Relaxed structures: Sb2O5

In Sb2O5, one Sb atom in 8 was replaced by Ti or As. All runs used one cell of 28 atoms, in which the atoms and the lattice relaxed.

Sb2O5 (C2/c), relaxed in PBE (VASP):
{"group": "C2/c", "cell": {"a": 12.864, "b": 4.893, "c": 5.521, "beta": 103.54}, "sites": [["O", "4e", 0, 0.4197, 0.75], ["O", "8f", 0.1018, 0.0875, 0.4506], ["O", "8f", 0.2025, 0.4205, 0.1232], ["Sb", "8f", 0.1382, 0.2388, 0.7828]]}

Ti substituting for Sb in Sb2O5 (C2/c), 1 in 8, relaxed in r2SCAN (VASP):
28
Lattice="6.3439 -2.3839 0.0066 -1.2985 4.7789 5.2815 -1.3161 -4.8021 5.2986" pbc="T T T"
O 5.001 -1.971 0.265
Sb 1.402 -1.199 1.454
O 3.278 -0.37 1.99
O 0.777 0.335 2.463
O 4.313 -2.766 2.907
O 1.751 -2.034 3.308
Sb 3.61 -1.209 3.842
O 5.333 -5.149 3.979
O -0.97 1.936 3.971
Sb 0.715 -3.622 4.132
Ti 0.658 1.116 4.084
O 2.6 -4.424 4.649
O 2.644 0.366 4.646
O 0.117 -0.349 5.068
O 3.696 -2.032 5.565
O 1.106 -2.773 5.942
O 1.124 2.04 5.935
Sb 2.953 1.25 6.427
Sb 2.991 -3.585 6.461
O -1.624 -2.049 6.625
O 4.695 0.395 6.615
Sb 0.089 -1.167 6.796
O 1.981 -0.364 7.275
O -0.61 0.417 7.659
O 3.056 -2.818 8.206
O 0.49 -2.009 8.563
Sb 2.314 -1.258 9.082
O -1.28 -0.405 10.306

Ti substituting for Sb in Sb2O5 (C2/c), 1 in 8, relaxed in PBE (VASP):
28
Lattice="6.4276 -2.4216 0.0276 -1.2965 4.8591 5.3486 -1.3211 -4.8916 5.3723" pbc="T T T"
O 5.078 -1.994 0.273
Sb 1.426 -1.211 1.489
O 3.335 -0.378 2.026
O 0.805 0.334 2.534
O 4.39 -2.815 2.956
O 1.783 -2.077 3.356
Sb 3.667 -1.232 3.899
O -0.966 1.939 4.024
O 5.409 -5.242 4.051
Sb 0.729 -3.698 4.208
Ti 0.665 1.106 4.167
O 2.645 -4.505 4.727
O 2.697 0.378 4.715
O 0.137 -0.356 5.156
O 3.767 -2.061 5.65
O 1.13 -2.825 6.03
O 1.155 2.077 6.006
Sb 3.051 -3.64 6.548
Sb 3.014 1.285 6.512
O -1.626 -2.086 6.712
O 4.78 0.41 6.72
Sb 0.106 -1.181 6.908
O 2.031 -0.367 7.384
O -0.61 0.431 7.768
O 3.132 -2.882 8.325
O 0.521 -2.047 8.682
Sb 2.371 -1.295 9.199
O -1.281 -0.425 10.453

As substituting for Sb in Sb2O5 (C2/c), 1 in 8, relaxed in r2SCAN (VASP):
28
Lattice="6.3132 -2.4082 0.0098 -1.3076 4.7805 5.2146 -1.2915 -4.8106 5.2463" pbc="T T T"
O 4.953 -1.984 0.304
Sb 1.365 -1.127 1.502
O 3.273 -0.397 1.953
O 0.746 0.454 2.517
O 4.291 -2.823 2.877
O 1.764 -2.042 3.25
Sb 3.675 -1.238 3.768
O 5.315 -5.19 3.925
O -0.845 1.943 3.947
Sb 0.712 -3.64 4.074
As 0.654 1.055 4.146
O 2.596 -4.424 4.586
O 2.622 0.344 4.553
O 0.098 -0.398 4.936
O 3.684 -1.994 5.509
O 1.07 1.943 5.762
O 1.103 -2.778 5.874
Sb 2.949 1.203 6.343
Sb 2.995 -3.568 6.375
O 4.694 -4.453 6.508
O 4.68 0.374 6.549
Sb 0.084 -1.193 6.716
O 1.961 -0.414 7.185
O -0.611 0.398 7.545
O 3.026 -2.867 8.136
O 0.444 -2.036 8.516
Sb 2.297 -1.299 9.006
O -1.286 -0.392 10.237

As substituting for Sb in Sb2O5 (C2/c), 1 in 8, relaxed in PBE (VASP):
28
Lattice="6.4441 -2.4831 0.009 -1.3442 4.9063 5.2515 -1.3321 -4.9946 5.335" pbc="T T T"
O 5.05 -2.05 0.277
Sb 1.369 -1.069 1.568
O 3.32 -0.422 1.969
O 0.746 0.537 2.593
O 4.374 -2.915 2.872
O 1.78 -2.114 3.27
Sb 3.696 -1.338 3.802
O 5.43 -5.403 3.997
O -0.929 1.936 4.041
Sb 0.723 -3.8 4.151
As 0.528 0.981 4.279
O 2.701 0.269 4.591
O 2.651 -4.578 4.658
O 0.048 -0.536 4.987
O 3.774 -2.119 5.566
O 1.087 1.913 5.75
O 1.12 -2.899 5.948
Sb 3.012 1.212 6.344
Sb 3.065 -3.705 6.449
O -1.654 -2.127 6.622
O -1.654 2.898 6.632
Sb 0.086 -1.255 6.835
O 2.022 -0.435 7.237
O -0.636 0.396 7.613
O 3.096 -3.002 8.235
O 0.495 -2.049 8.598
Sb 2.343 -1.386 9.075
O -1.339 -0.458 10.368
